Relaxed structures: GeSi3

In strained GeSi3, one Si atom in 24 (site 2 of 3) was replaced by P or In. All runs used one cell of 32 atoms, in which the atoms and the lattice normal to the strained plane relaxed.

P substituting for Si (site 2 of 3) in GeSi3 (Pmm2), under +1% of biaxial strain in the (100) plane ({110} on the underlying cubic axes), 1 in 24, relaxed in PBEsol (GPAW):
{"group": "Fmm2", "cell": {"a": 15.397, "b": 15.669, "c": 11.068}, "sites": [["Ge", "16e", 0.1238, 0.1255, 0.0013], ["Ge", "16e", 0.1255, 0.1239, 0.5], ["P", "4a", 0, 0, 0.251], ["Si", "4a", 0, 0, 0.7508], ["Si", "8b", 0.25, 0.25, 0.2506], ["Si", "8c", 0, 0.1246, 0.3705], ["Si", "8c", 0, 0.1256, 0.8706], ["Si", "8c", 0, 0.2495, 0.249], ["Si", "8d", 0.1242, 0, 0.128], ["Si", "8d", 0.1258, 0, 0.6278], ["Si", "8d", 0.2493, 0, 0.2525], ["Si", "16e", 0.1248, 0.2494, 0.6267], ["Si", "16e", 0.2494, 0.1249, 0.872]]}

In substituting for Si (site 2 of 3) in GeSi3 (Pmm2), under +1% of biaxial strain in the (100) plane ({110} on the underlying cubic axes), 1 in 24, relaxed in PBEsol (GPAW):
{"group": "Fmm2", "cell": {"a": 15.632, "b": 15.669, "c": 11.068}, "sites": [["Ge", "16e", 0.1257, 0.1266, 0.502], ["Ge", "16e", 0.1266, 0.1257, 0.9981], ["In", "4a", 0, 0, 0.2501], ["Si", "4a", 0, 0, 0.75], ["Si", "8b", 0.25, 0.25, 0.2501], ["Si", "8c", 0, 0.1231, 0.8727], ["Si", "8c", 0, 0.1332, 0.3793], ["Si", "8c", 0, 0.2473, 0.7513], ["Si", "8d", 0.1231, 0, 0.6272], ["Si", "8d", 0.1332, 0, 0.1205], ["Si", "8d", 0.2473, 0, 0.7488], ["Si", "16e", 0.1256, 0.2491, 0.1294], ["Si", "16e", 0.2491, 0.1255, 0.3705]]}
